Relaxed structures: LaYTa2O8

One point defect at a time was put into LaYTa2O8: O vacancy (site 2 of 4); Y-on-Ta antisite (site 1 of 2); La interstitial. The perfect cell has 24 atoms. Its lattice was held, and the atoms relaxed.

A neutral O vacancy (site 2 of 4) in LaYTa2O8 (P2), 24-atom cell, relaxed in PBE (VASP):
23
Lattice="4.6244 0 5.3863 -5.2419 5.6706 0.0055 -5.2419 -5.6706 0.0055" pbc="T T T"
Ta -2.521 -1.711 0.125
O -6.697 -0.534 0.836
O -3.979 3.203 1.303
O -3.944 -2.436 1.387
O -1.601 2.531 1.41
O -6.809 2.608 1.438
O -4.104 0.415 1.881
O 1.107 0.522 1.976
Ta -2.982 1.721 2.644
Ta -2.945 -3.859 2.705
Y -5.591 -1.31 2.697
Y -0.228 -1.365 2.76
O -6.963 0.541 3.422
O -1.723 0.506 3.395
O -4.378 2.389 3.802
O 0.994 2.472 4.021
O -1.892 -2.426 4.073
O -1.944 3.266 4.14
O -4.453 -0.575 4.563
O 0.871 -0.603 4.615
La -0.602 -4.321 5.382
Ta -3.243 -1.762 5.393
La -0.641 1.307 5.371

A neutral Y-on-Ta antisite (site 1 of 2) in LaYTa2O8 (P2), 24-atom cell, spin-polarized, relaxed in PBE (VASP):
24
Lattice="4.6244 0 5.3863 -5.2419 5.6706 0.0055 -5.2419 -5.6706 0.0055" pbc="T T T"
La -5.242 -4.374 0.006
La -5.242 1.333 0.006
Ta -7.864 -1.77 0.057
O -1.541 -0.477 0.794
O -6.714 -0.506 0.954
O -4.006 -2.416 1.208
O -6.763 2.643 1.307
O -1.597 2.491 1.415
O -3.959 3.202 1.382
O 0.886 0.31 1.884
O -4.118 0.49 1.961
Y -0.401 -1.352 2.644
Y -2.93 -3.968 2.699
Ta -2.93 1.78 2.699
Y -5.458 -1.352 2.753
O -1.741 0.49 3.436
O -6.746 0.31 3.513
O -4.262 2.491 3.983
O -1.9 3.202 4.016
O 0.904 2.643 4.091
O -1.853 -2.416 4.189
O 0.855 -0.506 4.443
O -4.318 -0.477 4.603
Ta 2.004 -1.77 5.341

A neutral La interstitial in LaYTa2O8 (P2), 24-atom cell, spin-polarized, relaxed in PBE (VASP):
25
Lattice="4.6244 0 5.3863 -5.2419 5.6706 0.0055 -5.2419 -5.6706 0.0055" pbc="T T T"
La -5.333 1.357 0.012
O -1.003 -0.579 0.63
O -6.789 -0.464 0.625
O -1.57 2.583 1.201
O -4.013 3.24 1.222
O -1.669 -3.203 1.512
O -4.308 -2.754 1.814
O -3.944 -5.342 1.851
La -2.889 -0.926 2.021
O -4.353 0.866 2.157
Y -5.87 -1.23 2.441
Ta -2.845 2.1 2.614
Ta -2.971 -3.964 2.709
Y -0.01 -1.283 2.684
O -1.618 0.625 3.197
O -1.872 -5.375 3.636
O -1.826 -2.295 3.911
O -1.421 3.042 3.957
O -4.409 -0.767 4.212
O -3.986 2.698 4.156
O 1.351 2.085 4.377
Ta 2.45 -1.327 4.567
O 0.726 -0.553 4.816
Ta -3.27 -1.836 5.263
La -0.423 -4.289 5.381
